Relaxed structures: ZnTe

Hydrostatic pressure was applied to ZnTe. The atoms and the lattice relaxed at each pressure.

ZnTe (F-43m), at 0.5 GPa, relaxed in PBEsol (VASP):
{"group": "F-43m", "cell": {"a": 6.05}, "sites": [["Te", "4c", 0.25, 0.25, 0.25], ["Zn", "4b", 0, 0, 0.5]]}

ZnTe (F-43m), at 0.5 GPa, relaxed in LDA (GPAW):
{"group": "F-43m", "cell": {"a": 5.956}, "sites": [["Te", "4c", 0.25, 0.25, 0.25], ["Zn", "4b", 0, 0, 0.5]]}

ZnTe (F-43m), at 1 GPa, relaxed in PBEsol (VASP):
{"group": "F-43m", "cell": {"a": 6.031}, "sites": [["Te", "4c", 0.25, 0.25, 0.25], ["Zn", "4b", 0, 0, 0.5]]}

ZnTe (F-43m), at 1 GPa, relaxed in LDA (GPAW):
{"group": "F-43m", "cell": {"a": 5.94}, "sites": [["Te", "4c", 0.25, 0.25, 0.25], ["Zn", "4b", 0, 0, 0.5]]}

ZnTe (F-43m), at 2 GPa, relaxed in PBEsol (VASP):
{"group": "F-43m", "cell": {"a": 5.997}, "sites": [["Te", "4c", 0.25, 0.25, 0.25], ["Zn", "4b", 0, 0, 0.5]]}

ZnTe (F-43m), at 2 GPa, relaxed in LDA (GPAW):
{"group": "F-43m", "cell": {"a": 5.909}, "sites": [["Te", "4c", 0.25, 0.25, 0.25], ["Zn", "4b", 0, 0, 0.5]]}
